Relaxed structures: NbB2

Biaxial strain was applied to NbB2 in the (0001) plane. Positive strain is tensile. The atoms and the rest of the lattice relaxed, so that the only stress is the imposed one.

NbB2 (P6/mmm), -2.4% biaxial strain in the (0001) plane, relaxed in PBEsol (VASP):
{"group": "P6/mmm", "cell": {"a": 3.022, "c": 3.36}, "sites": [["B", "2d", "1/3", "2/3", 0.5], ["Nb", "1a", 0, 0, 0]]}

NbB2 (P6/mmm), -2.4% biaxial strain in the (0001) plane, relaxed in optB88-vdW (CP2K):
{"group": "P6/mmm", "cell": {"a": 3.031, "c": 3.481}, "sites": [["B", "2d", "1/3", "2/3", 0.5], ["Nb", "1a", 0, 0, 0]]}

NbB2 (P6/mmm), -1.2% biaxial strain in the (0001) plane, relaxed in PBEsol (VASP):
{"group": "P6/mmm", "cell": {"a": 3.059, "c": 3.319}, "sites": [["B", "2d", "1/3", "2/3", 0.5], ["Nb", "1a", 0, 0, 0]]}

NbB2 (P6/mmm), -1.2% biaxial strain in the (0001) plane, relaxed in optB88-vdW (CP2K):
{"group": "P6/mmm", "cell": {"a": 3.068, "c": 3.425}, "sites": [["B", "2d", "1/3", "2/3", 0.5], ["Nb", "1a", 0, 0, 0]]}

NbB2 (P6/mmm), +1.2% biaxial strain in the (0001) plane, relaxed in PBEsol (VASP):
{"group": "P6/mmm", "cell": {"a": 3.133, "c": 3.255}, "sites": [["B", "2d", "1/3", "2/3", 0.5], ["Nb", "1a", 0, 0, 0]]}

NbB2 (P6/mmm), +1.2% biaxial strain in the (0001) plane, relaxed in optB88-vdW (CP2K):
{"group": "P6/mmm", "cell": {"a": 3.143, "c": 3.342}, "sites": [["B", "2d", "1/3", "2/3", 0.5], ["Nb", "1a", 0, 0, 0]]}

NbB2 (P6/mmm), +2.4% biaxial strain in the (0001) plane, relaxed in PBEsol (VASP):
{"group": "P6/mmm", "cell": {"a": 3.17, "c": 3.227}, "sites": [["B", "2d", "1/3", "2/3", 0.5], ["Nb", "1a", 0, 0, 0]]}

NbB2 (P6/mmm), +2.4% biaxial strain in the (0001) plane, relaxed in r2SCAN (VASP):
{"group": "P6/mmm", "cell": {"a": 3.177, "c": 3.26}, "sites": [["B", "2d", "1/3", "2/3", 0.5], ["Nb", "1a", 0, 0, 0]]}

NbB2 (P6/mmm), +2.4% biaxial strain in the (0001) plane, relaxed in optB88-vdW (CP2K):
{"group": "P6/mmm", "cell": {"a": 3.18, "c": 3.31}, "sites": [["B", "2d", "1/3", "2/3", 0.5], ["Nb", "1a", 0, 0, 0]]}

NbB2 (P6/mmm), +2.4% biaxial strain in the (0001) plane, other dimensions held, relaxed in PBEsol (VASP):
{"group": "P6/mmm", "cell": {"a": 3.17, "c": 3.286}, "sites": [["B", "2d", "1/3", "2/3", 0.5], ["Nb", "1a", 0, 0, 0]]}

NbB2 (P6/mmm), +2.4% biaxial strain in the (0001) plane, other dimensions held, relaxed in optB88-vdW (CP2K):
{"group": "P6/mmm", "cell": {"a": 3.18, "c": 3.377}, "sites": [["B", "2d", "1/3", "2/3", 0.5], ["Nb", "1a", 0, 0, 0]]}
